Relaxed structures: Zn3Al

In Zn3Al, every Zn atom was replaced by Mg or Ga. Each began in the structure of Zn3Al, and the atoms and the lattice relaxed within its symmetry.

Zn3Al (Pm-3m), relaxed in LDA (VASP):
{"group": "Pm-3m", "cell": {"a": 3.848}, "sites": [["Al", "1a", 0, 0, 0], ["Zn", "3c", 0, 0.5, 0.5]]}

Zn3Al (Pm-3m), relaxed in MS0 (VASP):
{"group": "Pm-3m", "cell": {"a": 3.876}, "sites": [["Al", "1a", 0, 0, 0], ["Zn", "3c", 0, 0.5, 0.5]]}

Zn3Al (Pm-3m), relaxed in rSCAN (GPAW):
{"group": "Pm-3m", "cell": {"a": 3.902}, "sites": [["Al", "1a", 0, 0, 0], ["Zn", "3c", 0, 0.5, 0.5]]}

Zn3Al (Pm-3m), relaxed in HSE06 (our DFT code):
{"group": "Pm-3m", "cell": {"a": 3.973}, "sites": [["Al", "1a", 0, 0, 0], ["Zn", "3c", 0, 0.5, 0.5]]}

Mg3Al (Pm-3m), relaxed in r2SCAN (our DFT code):
{"group": "Pm-3m", "cell": {"a": 4.356}, "sites": [["Al", "1a", 0, 0, 0], ["Mg", "3c", 0, 0.5, 0.5]]}

Mg3Al (Pm-3m), relaxed in LDA (VASP):
{"group": "Pm-3m", "cell": {"a": 4.308}, "sites": [["Al", "1a", 0, 0, 0], ["Mg", "3c", 0, 0.5, 0.5]]}

Mg3Al (Pm-3m), relaxed in MS0 (VASP):
{"group": "Pm-3m", "cell": {"a": 4.366}, "sites": [["Al", "1a", 0, 0, 0], ["Mg", "3c", 0, 0.5, 0.5]]}

Mg3Al (Pm-3m), relaxed in rSCAN (GPAW):
{"group": "Pm-3m", "cell": {"a": 4.359}, "sites": [["Al", "1a", 0, 0, 0], ["Mg", "3c", 0, 0.5, 0.5]]}

Mg3Al (Pm-3m), relaxed in HSE06 (our DFT code):
{"group": "Pm-3m", "cell": {"a": 4.381}, "sites": [["Al", "1a", 0, 0, 0], ["Mg", "3c", 0, 0.5, 0.5]]}

Ga3Al (Pm-3m), relaxed in PBEsol (our DFT code):
{"group": "Pm-3m", "cell": {"a": 4.095}, "sites": [["Al", "1a", 0, 0, 0], ["Ga", "3c", 0, 0.5, 0.5]]}

Ga3Al (Pm-3m), relaxed in LDA (VASP):
{"group": "Pm-3m", "cell": {"a": 4.052}, "sites": [["Al", "1a", 0, 0, 0], ["Ga", "3c", 0, 0.5, 0.5]]}

Ga3Al (Pm-3m), relaxed in rSCAN (GPAW):
{"group": "Pm-3m", "cell": {"a": 4.099}, "sites": [["Al", "1a", 0, 0, 0], ["Ga", "3c", 0, 0.5, 0.5]]}
